Relaxed structures: GeSi5N8

Biaxial strain was applied to GeSi5N8 in the (001) plane. Positive strain is tensile. Indices refer to the conventional cell of the ordered crystal (Pm). On the hexagonal axes of the simpler crystal in which Si and Ge aren't told apart, (001) is of the type {10-10}. The atoms and the rest of the lattice relaxed, so that the only stress is the imposed one.

GeSi5N8 (Pm), -1.6% biaxial strain in the (001) plane, relaxed in PBEsol (VASP):
{"group": "Pm", "cell": {"a": 7.555, "b": 2.892, "c": 7.742, "beta": 119.12}, "sites": [["Ge", "1b", 0.7687, 0.5, 0.1708], ["N", "1a", 0.3246, 0, 0.2992], ["N", "1a", 0.3353, 0, 0.6711], ["N", "1a", 0.7023, 0, 0.0149], ["N", "1a", 0.9711, 0, 0.6686], ["N", "1b", 0.0393, 0.5, 0.3479], ["N", "1b", 0.2995, 0.5, 0.973], ["N", "1b", 0.6614, 0.5, 0.3362], ["N", "1b", 0.6663, 0.5, 0.6914], ["Si", "1a", 0.1798, 0, 0.4175], ["Si", "1a", 0.2322, 0, 0.8282], ["Si", "1a", 0.5934, 0, 0.7615], ["Si", "1b", 0.4005, 0.5, 0.2308], ["Si", "1b", 0.8256, 0.5, 0.589]]}

GeSi5N8 (Pm), -0.8% biaxial strain in the (001) plane, relaxed in PBEsol (VASP):
{"group": "Pm", "cell": {"a": 7.616, "b": 2.916, "c": 7.721, "beta": 119.45}, "sites": [["Ge", "1b", 0.7683, 0.5, 0.1716], ["N", "1a", 0.3264, 0, 0.2989], ["N", "1a", 0.3344, 0, 0.6696], ["N", "1a", 0.6999, 0, 0.016], ["N", "1a", 0.9707, 0, 0.6705], ["N", "1b", 0.04, 0.5, 0.3443], ["N", "1b", 0.3003, 0.5, 0.972], ["N", "1b", 0.6622, 0.5, 0.3377], ["N", "1b", 0.666, 0.5, 0.6931], ["Si", "1a", 0.1792, 0, 0.414], ["Si", "1a", 0.2325, 0, 0.8275], ["Si", "1a", 0.5918, 0, 0.7611], ["Si", "1b", 0.4022, 0.5, 0.2314], ["Si", "1b", 0.826, 0.5, 0.5923]]}

GeSi5N8 (Pm), +0.8% biaxial strain in the (001) plane, relaxed in PBEsol (VASP):
{"group": "Pm", "cell": {"a": 7.681, "b": 2.963, "c": 7.696, "beta": 119.56}, "sites": [["Ge", "1b", 0.5948, 0.5, 0.768], ["N", "1a", 0.0314, 0, 0.3296], ["N", "1a", 0.2956, 0, 0.9701], ["N", "1a", 0.6661, 0, 0.3328], ["N", "1a", 0.678, 0, 0.6963], ["N", "1b", 0.3232, 0.5, 0.6638], ["N", "1b", 0.3315, 0.5, 0.3015], ["N", "1b", 0.7039, 0.5, 0.0412], ["N", "1b", 0.9691, 0.5, 0.6652], ["Si", "1a", 0.4064, 0, 0.2325], ["Si", "1a", 0.7711, 0, 0.1784], ["Si", "1a", 0.8285, 0, 0.5888], ["Si", "1b", 0.1727, 0.5, 0.4053], ["Si", "1b", 0.2278, 0.5, 0.8266]]}

GeSi5N8 (Pm), +1.6% biaxial strain in the (001) plane, relaxed in PBEsol (VASP):
{"group": "Pm", "cell": {"a": 7.662, "b": 2.986, "c": 7.676, "beta": 118.86}, "sites": [["Ge", "1b", 0.594, 0.5, 0.7681], ["N", "1a", 0.0331, 0, 0.331], ["N", "1a", 0.2931, 0, 0.9698], ["N", "1a", 0.6666, 0, 0.332], ["N", "1a", 0.6755, 0, 0.6949], ["N", "1b", 0.3226, 0.5, 0.6644], ["N", "1b", 0.333, 0.5, 0.3019], ["N", "1b", 0.7078, 0.5, 0.0417], ["N", "1b", 0.9672, 0.5, 0.6646], ["Si", "1a", 0.407, 0, 0.2324], ["Si", "1a", 0.774, 0, 0.1781], ["Si", "1a", 0.8274, 0, 0.5874], ["Si", "1b", 0.1736, 0.5, 0.4067], ["Si", "1b", 0.2249, 0.5, 0.8268]]}

GeSi5N8 (Pm), +1.6% biaxial strain in the (001) plane, other dimensions held, relaxed in PBEsol (VASP):
{"group": "Pm", "cell": {"a": 7.731, "b": 2.986, "c": 7.745, "beta": 119.47}, "sites": [["Ge", "1b", 0.5949, 0.5, 0.7694], ["N", "1a", 0.0327, 0, 0.3302], ["N", "1a", 0.2947, 0, 0.9688], ["N", "1a", 0.6662, 0, 0.3328], ["N", "1a", 0.6771, 0, 0.6968], ["N", "1b", 0.323, 0.5, 0.6636], ["N", "1b", 0.3317, 0.5, 0.3003], ["N", "1b", 0.7057, 0.5, 0.0426], ["N", "1b", 0.9677, 0.5, 0.6651], ["Si", "1a", 0.4064, 0, 0.2312], ["Si", "1a", 0.7728, 0, 0.1797], ["Si", "1a", 0.827, 0, 0.5889], ["Si", "1b", 0.1739, 0.5, 0.4053], ["Si", "1b", 0.2262, 0.5, 0.8253]]}
